Relaxed structures: In3P2As

Films of In3P2As with (100) faces were cut to different thicknesses. Each has the bulk's composition, and bare surfaces. Indices refer to the conventional cell of the ordered crystal (Imm2). On the cubic axes of the simpler crystal in which P and As aren't told apart, (100) is of the type {110}. The in-plane lattice was held at the bulk's, and all atoms relaxed.

The (100) surface of In3P2As (Imm2), 4.2 Å film, relaxed in r2SCAN:
12
Lattice="12.6715 0 0 0 5.9699 0 0 0 15.1037" pbc="T T F"
As 0 1.712 6.128
P 4.244 1.712 6.32
P 8.428 1.712 6.32
In 2.135 2.775 7.205
In 10.537 2.775 7.205
In 6.336 2.746 7.282
In 0 5.731 7.822
In 4.201 5.76 7.899
In 8.47 5.76 7.899
P 2.092 4.697 8.783
P 10.579 4.697 8.783
As 6.336 4.697 8.976

The (100) surface of In3P2As (Imm2), 4.2 Å film, relaxed in PBEsol:
12
Lattice="12.6149 0 0 0 5.9411 0 0 0 15.1037" pbc="T T F"
As 0 1.707 6.119
P 4.225 1.706 6.309
P 8.39 1.706 6.309
In 2.126 2.759 7.217
In 10.489 2.759 7.217
In 6.307 2.729 7.292
In 0 5.7 7.811
In 4.182 5.73 7.887
In 8.433 5.73 7.887
P 2.083 4.677 8.795
P 10.532 4.677 8.795
As 6.307 4.677 8.985

The (100) surface of In3P2As (Imm2), 6.3 Å film, relaxed in r2SCAN:
18
Lattice="12.6715 0 0 0 5.9699 0 0 0 17.2073" pbc="T T F"
As 0 1.465 6.202
P 4.21 1.478 6.298
P 8.461 1.478 6.298
In 6.336 2.716 6.835
In 2.143 2.807 6.852
In 10.529 2.807 6.852
In 0 0.222 8.604
In 4.176 0.264 8.604
In 8.495 0.264 8.604
P 2.107 4.682 8.604
As 6.336 4.679 8.604
P 10.564 4.682 8.604
In 6.336 2.716 10.372
In 2.143 2.807 10.355
In 10.529 2.807 10.355
P 4.21 1.478 10.909
P 8.461 1.478 10.909
As 0 1.465 11.006

The (100) surface of In3P2As (Imm2), 6.3 Å film, relaxed in PBEsol:
18
Lattice="12.6149 0 0 0 5.9411 0 0 0 17.2073" pbc="T T F"
As 0 1.448 6.201
P 4.19 1.462 6.296
P 8.425 1.462 6.296
In 6.307 2.697 6.856
In 2.134 2.79 6.874
In 10.481 2.79 6.874
In 0 0.235 8.604
In 4.154 0.281 8.604
In 8.461 0.281 8.604
P 2.098 4.67 8.604
As 6.307 4.669 8.604
P 10.517 4.67 8.604
In 2.134 2.79 10.333
In 10.481 2.79 10.333
In 6.307 2.697 10.351
P 4.19 1.462 10.912
P 8.425 1.462 10.912
As 0 1.448 11.006

The (100) surface of In3P2As (Imm2), 8.4 Å film, relaxed in r2SCAN:
24
Lattice="12.6715 0 0 0 5.9699 0 0 0 19.3108" pbc="T T F"
As 0 1.48 6.153
P 4.217 1.481 6.282
P 8.455 1.481 6.282
In 2.143 2.739 6.973
In 6.336 2.669 6.958
In 10.528 2.739 6.973
In 0 0.092 8.419
In 4.182 0.166 8.475
In 8.49 0.166 8.475
P 2.115 4.617 8.662
As 6.336 4.616 8.683
P 10.556 4.617 8.662
As 0 1.631 10.628
P 4.22 1.632 10.649
P 8.451 1.632 10.649
In 2.154 3.151 10.835
In 10.517 3.151 10.835
In 6.336 3.077 10.892
In 4.193 5.724 12.338
In 8.479 5.724 12.338
In 0 5.654 12.353
P 2.119 4.466 13.029
P 10.553 4.466 13.029
As 6.336 4.465 13.158

The (100) surface of In3P2As (Imm2), 8.4 Å film, relaxed in PBEsol:
24
Lattice="12.6149 0 0 0 5.9411 0 0 0 19.3108" pbc="T T F"
As 0 1.47 6.156
P 4.197 1.469 6.284
P 8.418 1.469 6.284
In 6.307 2.648 6.987
In 2.134 2.718 7.004
In 10.481 2.718 7.004
In 0 0.095 8.421
In 4.161 0.173 8.479
In 8.454 0.173 8.479
P 2.106 4.601 8.674
As 6.307 4.6 8.695
P 10.509 4.601 8.674
As 0 1.629 10.616
P 4.201 1.631 10.637
P 8.414 1.631 10.637
In 2.147 3.143 10.832
In 10.468 3.143 10.832
In 6.307 3.066 10.89
In 0 5.618 12.324
In 4.173 5.689 12.307
In 8.442 5.689 12.307
P 2.11 4.439 13.027
P 10.505 4.439 13.027
As 6.307 4.44 13.155
